Relaxed structures: Hf3Ti2N5

Biaxial strain was applied to Hf3Ti2N5 in the (0001) plane. Positive strain is tensile. Indices refer to the conventional cell of the ordered crystal (R-3m). On the cubic axes of the simpler crystal in which Ti and Hf aren't told apart, (0001) is of the type {111}. The atoms and the rest of the lattice relaxed, so that the only stress is the imposed one.

Hf3Ti2N5 (R-3m), -0.8% biaxial strain in the (0001) plane, relaxed in PBE (VASP):
{"group": "R-3m", "cell": {"a": 3.123, "c": 38.329}, "sites": [["Hf", "3a", 0, 0, 0], ["Hf", "6c", 0, 0, 0.202], ["N", "3b", 0, 0, 0.5], ["N", "6c", 0, 0, 0.0977], ["N", "6c", 0, 0, 0.2994], ["Ti", "6c", 0, 0, 0.3995]]}

Hf3Ti2N5 (R-3m), -1.6% biaxial strain in the (0001) plane, relaxed in PBE (VASP):
{"group": "R-3m", "cell": {"a": 3.098, "c": 38.572}, "sites": [["Hf", "3a", 0, 0, 0], ["Hf", "6c", 0, 0, 0.202], ["N", "3b", 0, 0, 0.5], ["N", "6c", 0, 0, 0.0976], ["N", "6c", 0, 0, 0.2993], ["Ti", "6c", 0, 0, 0.3995]]}

Hf3Ti2N5 (R-3m), -2.4% biaxial strain in the (0001) plane, relaxed in PBE (VASP):
{"group": "R-3m", "cell": {"a": 3.073, "c": 38.819}, "sites": [["Hf", "3a", 0, 0, 0], ["Hf", "6c", 0, 0, 0.2019], ["N", "3b", 0, 0, 0.5], ["N", "6c", 0, 0, 0.0974], ["N", "6c", 0, 0, 0.2992], ["Ti", "6c", 0, 0, 0.3994]]}

Hf3Ti2N5 (R-3m), -2.4% biaxial strain in the (0001) plane, other dimensions held, relaxed in PBE (VASP):
{"group": "R-3m", "cell": {"a": 3.073, "c": 38.09}, "sites": [["Hf", "3a", 0, 0, 0], ["Hf", "6c", 0, 0, 0.202], ["N", "3b", 0, 0, 0.5], ["N", "6c", 0, 0, 0.0973], ["N", "6c", 0, 0, 0.2991], ["Ti", "6c", 0, 0, 0.3994]]}
